Relaxed structures: Pt

Films of Pt with (10-10) faces were cut to different thicknesses. Each has the bulk's composition, and bare surfaces. The in-plane lattice was held at the bulk's, and all atoms relaxed.

The (10-10) surface of Pt (P63/mmc), 4.8 Å film, relaxed in PBE (VASP):
4
Lattice="2.7596 0 0 0 4.7692 0 0 0 16.1886" pbc="T T F"
Pt 0 1.192 6.898
Pt 1.38 3.577 6.898
Pt 1.38 1.192 9.29
Pt 0 3.577 9.291

The (10-10) surface of Pt (P63/mmc), 7.2 Å film, relaxed in PBE (VASP):
6
Lattice="2.7596 0 0 0 4.7692 0 0 0 18.5801" pbc="T T F"
Pt 0 1.192 6.889
Pt 1.38 3.577 6.889
Pt 1.38 1.192 9.29
Pt 0 3.577 9.29
Pt 0 1.192 11.691
Pt 1.38 3.577 11.691

The (10-10) surface of Pt (P63/mmc), 9.6 Å film, relaxed in PBE (VASP):
8
Lattice="2.7596 0 0 0 4.7692 0 0 0 20.9716" pbc="T T F"
Pt 0 1.192 6.92
Pt 1.38 3.577 6.92
Pt 1.38 1.192 9.313
Pt 0 3.577 9.313
Pt 0 1.192 11.659
Pt 1.38 3.577 11.659
Pt 1.38 1.192 14.051
Pt 0 3.577 14.051

The (10-10) surface of Pt (P63/mmc), 12.0 Å film, relaxed in PBE (VASP):
10
Lattice="2.7596 0 0 0 4.7692 0 0 0 23.363" pbc="T T F"
Pt 0 1.192 6.912
Pt 1.38 3.577 6.912
Pt 1.38 1.192 9.321
Pt 0 3.577 9.321
Pt 0 1.192 11.682
Pt 1.38 3.577 11.682
Pt 1.38 1.192 14.042
Pt 0 3.577 14.042
Pt 0 1.192 16.451
Pt 1.38 3.577 16.451
